Relaxed structures: AuAg3

In AuAg3, one Au atom in 8 was replaced by Cu, In or Hg. All runs used one cell of 32 atoms, in which the atoms and the lattice relaxed.

AuAg3 (I4/mmm), relaxed in r2SCAN:
{"group": "I4/mmm", "cell": {"a": 4.106, "c": 8.227}, "sites": [["Ag", "2a", 0, 0, 0], ["Ag", "4d", 0, 0.5, 0.25], ["Au", "2b", 0, 0, 0.5]]}

AuAg3 (I4/mmm), relaxed in PBEsol:
{"group": "I4/mmm", "cell": {"a": 4.057, "c": 8.135}, "sites": [["Ag", "2a", 0, 0, 0], ["Ag", "4d", 0, 0.5, 0.25], ["Au", "2b", 0, 0, 0.5]]}

AuAg3 (I4/mmm), relaxed in HSEsol:
{"group": "I4/mmm", "cell": {"a": 4.07, "c": 8.145}, "sites": [["Ag", "2a", 0, 0, 0], ["Ag", "4d", 0, 0.5, 0.25], ["Au", "2b", 0, 0, 0.5]]}

AuAg3 (I4/mmm), relaxed in HSE06:
{"group": "I4/mmm", "cell": {"a": 4.132, "c": 8.265}, "sites": [["Ag", "2a", 0, 0, 0], ["Ag", "4d", 0, 0.5, 0.25], ["Au", "2b", 0, 0, 0.5]]}

Cu substituting for Au in AuAg3 (I4/mmm), 1 in 8, relaxed in r2SCAN:
{"group": "P4/mmm", "cell": {"a": 8.186, "c": 8.2}, "sites": [["Ag", "1a", 0, 0, 0], ["Ag", "1c", 0.5, 0.5, 0], ["Ag", "2f", 0, 0.5, 0], ["Ag", "4k", 0.2461, 0.2461, 0.5], ["Ag", "8s", 0, 0.2461, 0.2537], ["Ag", "8t", 0.2494, 0.5, 0.2507], ["Au", "1d", 0.5, 0.5, 0.5], ["Au", "2e", 0, 0.5, 0.5], ["Au", "4j", 0.2495, 0.2495, 0], ["Cu", "1b", 0, 0, 0.5]]}

Cu substituting for Au in AuAg3 (I4/mmm), 1 in 8, relaxed in PBEsol:
{"group": "P4/mmm", "cell": {"a": 8.092, "c": 8.106}, "sites": [["Ag", "1a", 0, 0, 0], ["Ag", "1c", 0.5, 0.5, 0], ["Ag", "2f", 0, 0.5, 0], ["Ag", "4k", 0.2464, 0.2464, 0.5], ["Ag", "8s", 0, 0.2464, 0.2534], ["Ag", "8t", 0.2494, 0.5, 0.2506], ["Au", "1d", 0.5, 0.5, 0.5], ["Au", "2e", 0, 0.5, 0.5], ["Au", "4j", 0.2494, 0.2494, 0], ["Cu", "1b", 0, 0, 0.5]]}

Cu substituting for Au in AuAg3 (I4/mmm), 1 in 8, relaxed in HSEsol:
{"group": "P4/mmm", "cell": {"a": 8.119, "c": 8.119}, "sites": [["Ag", "1a", 0, 0, 0], ["Ag", "1c", 0.5, 0.5, 0], ["Ag", "2f", 0, 0.5, 0], ["Ag", "4k", 0.2468, 0.2468, 0.5], ["Ag", "8s", 0, 0.2467, 0.2531], ["Ag", "8t", 0.2495, 0.5, 0.2505], ["Au", "1d", 0.5, 0.5, 0.5], ["Au", "2e", 0, 0.5, 0.5], ["Au", "4j", 0.2494, 0.2494, 0], ["Cu", "1b", 0, 0, 0.5]]}

Cu substituting for Au in AuAg3 (I4/mmm), 1 in 8, relaxed in HSE06:
{"group": "P4/mmm", "cell": {"a": 8.243, "c": 8.241}, "sites": [["Ag", "1a", 0, 0, 0], ["Ag", "1c", 0.5, 0.5, 0], ["Ag", "2f", 0, 0.5, 0], ["Ag", "4k", 0.2469, 0.2469, 0.5], ["Ag", "8s", 0, 0.2469, 0.2529], ["Ag", "8t", 0.2496, 0.5, 0.2505], ["Au", "1d", 0.5, 0.5, 0.5], ["Au", "2e", 0, 0.5, 0.5], ["Au", "4j", 0.2495, 0.2495, 0], ["Cu", "1b", 0, 0, 0.5]]}

In substituting for Au in AuAg3 (I4/mmm), 1 in 8, relaxed in r2SCAN:
{"group": "P4/mmm", "cell": {"a": 8.234, "c": 8.245}, "sites": [["Ag", "1a", 0, 0, 0], ["Ag", "1c", 0.5, 0.5, 0], ["Ag", "2f", 0, 0.5, 0], ["Ag", "4k", 0.2522, 0.2522, 0.5], ["Ag", "8s", 0, 0.2517, 0.2484], ["Ag", "8t", 0.2505, 0.5, 0.2492], ["Au", "1d", 0.5, 0.5, 0.5], ["Au", "2e", 0, 0.5, 0.5], ["Au", "4j", 0.2501, 0.2501, 0], ["In", "1b", 0, 0, 0.5]]}

In substituting for Au in AuAg3 (I4/mmm), 1 in 8, relaxed in PBEsol:
{"group": "P4/mmm", "cell": {"a": 8.137, "c": 8.147}, "sites": [["Ag", "1a", 0, 0, 0], ["Ag", "1c", 0.5, 0.5, 0], ["Ag", "2f", 0, 0.5, 0], ["Ag", "4k", 0.252, 0.252, 0.5], ["Ag", "8s", 0, 0.2518, 0.2483], ["Ag", "8t", 0.2505, 0.5, 0.2493], ["Au", "1d", 0.5, 0.5, 0.5], ["Au", "2e", 0, 0.5, 0.5], ["Au", "4j", 0.2502, 0.2502, 0], ["In", "1b", 0, 0, 0.5]]}

In substituting for Au in AuAg3 (I4/mmm), 1 in 8, relaxed in HSEsol:
{"group": "P4/mmm", "cell": {"a": 8.16, "c": 8.166}, "sites": [["Ag", "1a", 0, 0, 0], ["Ag", "1c", 0.5, 0.5, 0], ["Ag", "2f", 0, 0.5, 0], ["Ag", "4k", 0.2521, 0.2521, 0.5], ["Ag", "8s", 0, 0.2517, 0.2483], ["Ag", "8t", 0.2504, 0.5, 0.2492], ["Au", "1d", 0.5, 0.5, 0.5], ["Au", "2e", 0, 0.5, 0.5], ["Au", "4j", 0.2501, 0.2501, 0], ["In", "1b", 0, 0, 0.5]]}

In substituting for Au in AuAg3 (I4/mmm), 1 in 8, relaxed in HSE06:
{"group": "P4/mmm", "cell": {"a": 8.285, "c": 8.289}, "sites": [["Ag", "1a", 0, 0, 0], ["Ag", "1c", 0.5, 0.5, 0], ["Ag", "2f", 0, 0.5, 0], ["Ag", "4k", 0.2523, 0.2523, 0.5], ["Ag", "8s", 0, 0.2518, 0.2483], ["Ag", "8t", 0.2504, 0.5, 0.2492], ["Au", "1d", 0.5, 0.5, 0.5], ["Au", "2e", 0, 0.5, 0.5], ["Au", "4j", 0.25, 0.25, 0], ["In", "1b", 0, 0, 0.5]]}

Hg substituting for Au in AuAg3 (I4/mmm), 1 in 8, relaxed in r2SCAN:
{"group": "P4/mmm", "cell": {"a": 8.22, "c": 8.265}, "sites": [["Ag", "1a", 0, 0, 0], ["Ag", "1c", 0.5, 0.5, 0], ["Ag", "2f", 0, 0.5, 0], ["Ag", "4k", 0.2521, 0.2521, 0.5], ["Ag", "8s", 0, 0.2521, 0.248], ["Ag", "8t", 0.2503, 0.5, 0.2495], ["Au", "1d", 0.5, 0.5, 0.5], ["Au", "2e", 0, 0.5, 0.5], ["Au", "4j", 0.2503, 0.2503, 0], ["Hg", "1b", 0, 0, 0.5]]}

Hg substituting for Au in AuAg3 (I4/mmm), 1 in 8, relaxed in PBEsol:
{"group": "P4/mmm", "cell": {"a": 8.122, "c": 8.166}, "sites": [["Ag", "1a", 0, 0, 0], ["Ag", "1c", 0.5, 0.5, 0], ["Ag", "2f", 0, 0.5, 0], ["Ag", "4k", 0.2518, 0.2518, 0.5], ["Ag", "8s", 0, 0.2519, 0.2482], ["Ag", "8t", 0.2503, 0.5, 0.2496], ["Au", "1d", 0.5, 0.5, 0.5], ["Au", "2e", 0, 0.5, 0.5], ["Au", "4j", 0.2503, 0.2503, 0], ["Hg", "1b", 0, 0, 0.5]]}

Hg substituting for Au in AuAg3 (I4/mmm), 1 in 8, relaxed in HSEsol:
{"group": "P4/mmm", "cell": {"a": 8.145, "c": 8.187}, "sites": [["Ag", "1a", 0, 0, 0], ["Ag", "1c", 0.5, 0.5, 0], ["Ag", "2f", 0, 0.5, 0], ["Ag", "4k", 0.2519, 0.2519, 0.5], ["Ag", "8s", 0, 0.2519, 0.2482], ["Ag", "8t", 0.2503, 0.5, 0.2495], ["Au", "1d", 0.5, 0.5, 0.5], ["Au", "2e", 0, 0.5, 0.5], ["Au", "4j", 0.2503, 0.2503, 0], ["Hg", "1b", 0, 0, 0.5]]}

Hg substituting for Au in AuAg3 (I4/mmm), 1 in 8, relaxed in HSE06:
{"group": "P4/mmm", "cell": {"a": 8.269, "c": 8.311}, "sites": [["Ag", "1a", 0, 0, 0], ["Ag", "1c", 0.5, 0.5, 0], ["Ag", "2f", 0, 0.5, 0], ["Ag", "4k", 0.2521, 0.2521, 0.5], ["Ag", "8s", 0, 0.2521, 0.248], ["Ag", "8t", 0.2503, 0.5, 0.2495], ["Au", "1d", 0.5, 0.5, 0.5], ["Au", "2e", 0, 0.5, 0.5], ["Au", "4j", 0.2503, 0.2503, 0], ["Hg", "1b", 0, 0, 0.5]]}
